Relaxed structures: TiNiSi4

One point defect at a time was put into TiNiSi4: Si vacancy (10-fold site); Ti vacancy; Ni vacancy. The perfect cell has 24 atoms. Its lattice was held, and the atoms relaxed.

A neutral Si vacancy (10-fold site) in TiNiSi4 (R-3m), 24-atom cell, relaxed in PBEsol (VASP):
{"group": "R3m", "cell": {"a": 7.283, "c": 22.646}, "sites": [["Ni", "3a", 0, 0, 0.4985], ["Ni", "9b", 0.0125, 0.5062, 0.5016], ["Si", "3a", 0, 0, 0.3986], ["Si", "3a", 0, 0, 0.5985], ["Si", "3a", 0, 0, 0.8823], ["Si", "9b", 0.0029, 0.5015, 0.8763], ["Si", "9b", 0.1687, 0.3375, 0.4524], ["Si", "9b", 0.1696, 0.3391, 0.9344], ["Si", "9b", 0.1817, 0.3635, 0.7359], ["Ti", "3a", 0, 0, 0.9975], ["Ti", "9b", 0.1701, 0.3402, 0.3341]]}

A neutral Ti vacancy in TiNiSi4 (R-3m), 24-atom cell, relaxed in PBEsol (VASP):
{"group": "R-3m", "cell": {"a": 7.283, "c": 22.646}, "sites": [["Ni", "3b", 0, 0, 0.5], ["Ni", "9d", 0, 0.5, 0.5], ["Si", "6c", 0, 0, 0.1195], ["Si", "6c", 0, 0, 0.3996], ["Si", "18h", 0.0044, 0.5022, 0.8802], ["Si", "18h", 0.0124, 0.5062, 0.603], ["Ti", "9e", 0, 0.5, 0]]}

A neutral Ni vacancy in TiNiSi4 (R-3m), 24-atom cell, relaxed in PBEsol (VASP):
{"group": "R-3m", "cell": {"a": 7.283, "c": 22.646}, "sites": [["Ni", "9d", 0, 0.5, 0.5], ["Si", "6c", 0, 0, 0.1191], ["Si", "6c", 0, 0, 0.4086], ["Si", "18h", 0.0002, 0.5001, 0.8785], ["Si", "18h", 0.0042, 0.5021, 0.3985], ["Ti", "3a", 0, 0, 0], ["Ti", "9e", 0, 0.5, 0]]}
